Crystal record: Fe6Ga2Al (C2/m)

The starting structure is a calculated one from the Alexandria database (agm005714347).

How was it computed?
r2SCAN: meta-GGA DFT (our DFT code), gave the structure
HSE06: hybrid DFT (our DFT code), at the r2SCAN geometry
PBEsol: plane-wave DFT (our DFT code), relaxed for itself
MACE-MPA-0: machine-learned potential, relaxed for itself

Computing times, on virtual CPUs of a shared Intel Xeon server
Method | k-points | One run
r2SCAN (our DFT code) | 8×8×8 | 1.8 min on 4 CPUs
r2SCAN (GPAW) | 8×8×8 | not given
PBEsol (our DFT code) | 8×8×8 | 2.1 min on 2 CPUs
r2SCAN (our DFT code, second run) | 8×8×8 | 2.5 min on 2 CPUs
HSE06 (our DFT code) | 8×8×8 | 2.3 min on 16 CPUs
HSEsol (our DFT code) | 8×8×8 | 2.6 min on 16 CPUs
MACE-MPA-0 | n/a | under 1 s on 1 CPU
PBEsol+DMFT (w2dynamics) | 8×8×8 | not given
One run is the wall time to compute the 9-atom cell from scratch, at fixed geometry with those k-points, plus any analysis of its bands, orbitals and charges, which differs between methods. DMFT's k-points and times are for primitive cells, which can have fewer atoms, and one run covers its bands and all the iterations of its loop.

r2SCAN tends to overstate a metal's moments. HSE06 tends to make a metal's bands too wide and its moments too large, so a GGA is often nearer to measurement. The density of states is a broadened average over interpolated bands, and can be 20% or more from the value at the Fermi level itself. Bulk Fe6Ga2Al was computed with parallel spins. At its relaxed geometry under PBEsol, the lower of two antiparallel starts ends about 45 meV per magnetic atom higher, and no other order was tried.

Where are the atoms?
The crystal is monoclinic (C2/m). Its primitive cell in extended XYZ format, in Å:
9
Lattice="2.2474 -6.5628 0.0003 2.2474 6.5628 0.0003 -2.0079 0 3.8236" pbc="T T T"
Al -1.004 0 1.912
Fe 1.233 0 0.671
Fe 1.253 0 3.153
Fe 2.289 -2.209 1.27
Fe 0.198 2.209 2.554
Fe 0.198 -2.209 2.554
Fe 2.289 2.209 1.27
Ga 2.247 -4.462 0
Ga 2.247 4.462 0

What does the calculation predict?
Property | Method and value
Formation energy (eV/atom) | r2SCAN gives −0.125, PBEsol gives −0.138, MACE-MPA-0 gives −0.124
Spin moment per atom (μB) | r2SCAN gives 1.69, HSE06 gives 1.78, PBEsol gives 1.47
Volume per atom (Å³) | r2SCAN gives 12.53, PBEsol gives 11.96, MACE-MPA-0 gives 12.54
Density of states at E_F (states/eV per atom) | r2SCAN gives 0.35, HSE06 gives 0.22, PBEsol gives 0.65

It has no band gap in r2SCAN, and the states at the Fermi level are mainly Fe d. It has none in HSE06 or HSEsol either. Dynamical mean-field theory (PBEsol+DMFT in w2dynamics; U = 6.6 eV and J = 0.82 eV on Fe d) describes the paramagnet at 600 K. Such results depend on U and J. The paramagnet is a metal whose quasiparticles are damped, so its mass enhancement is rough. It has a mass enhancement of 4.2 and unscreened d moments of up to 1.7 μB.

What is known of its stability?
At 0 K, MACE-MPA-0 finds it unstable against strain.